Hexagonal Hf2V3NbN6 from first principles

Hf2V3NbN6 was modelled from Hf2Ta3NbN6 (P-6m2; itself made from HfN by substitution) by replacing Ta by V.

How was it computed?
r2SCAN: meta-GGA DFT (our DFT code), gave the structure
PBEsol: plane-wave DFT (our DFT code), relaxed for itself

Computing times, on virtual CPUs of a shared Intel Xeon server
Method | k-points | One run
r2SCAN (our DFT code) | 12×12×2 | 2.6 min on 1 CPU
PBEsol (our DFT code) | 12×12×2 | 92 s on 1 CPU
r2SCAN+rVV10 (VASP) | 12×12×2 | not given
HSE06 (our DFT code) | 11×11×2 | 77 s on 6 CPUs
One run is the wall time to compute the 12-atom cell from scratch, at fixed geometry with those k-points, plus any analysis of its bands, orbitals and charges, which differs between methods.

The resistivity is only the part that phonons cause in a perfect, ordered crystal, by the Boltzmann equation with harmonic phonons and no thermal expansion. In tests, half of 74 compounds measured 1.1 to 2 times r2SCAN's value, or 1.2 to 2.1 times PBEsol's, in part from their defects. A quarter measured more, carbides often several times as much, and a few about a third less than was computed. Spin-orbit coupling is left out, and can matter with Hf: in tests with Ta, W, Re, Ir and Pt, leaving it out put the resistivity 4 to 36% low. The mean over directions is the inverse of the mean conductivity, and is near a polycrystal's value.

Where are the atoms?
The crystal is hexagonal (P-6m2). Its primitive cell in extended XYZ format, in Å:
12
Lattice="2.929 0 0 -1.4645 2.5366 0 0 0 16.0239" pbc="T T T"
N 0 0 14.766
N 0 0 1.258
N 0 0 3.752
N 0 0 6.638
N 0 0 9.386
N 0 0 12.272
Nb 1.464 0.846 8.012
Hf 0 1.691 5.182
Hf 0 1.691 10.842
V 1.464 0.846 2.526
V 0 1.691 0
V 1.464 0.846 13.498

What does the calculation predict?
Property | r2SCAN | PBEsol
Formation energy (eV/atom) | −1.324 | −1.339
Volume per atom (Å³) | 9.92 | 9.73
Resistivity from phonons at 300 K (mean over directions), in μΩ cm | 45.0 | 30.7
Bulk modulus (GPa) | n/a | 310

It has no band gap in r2SCAN, and the states at the Fermi level are mainly V d and Hf d. It has none in HSE06 either.

What is known of its stability?
At 0 K, r2SCAN finds no imaginary vibration in a supercell of 600 atoms.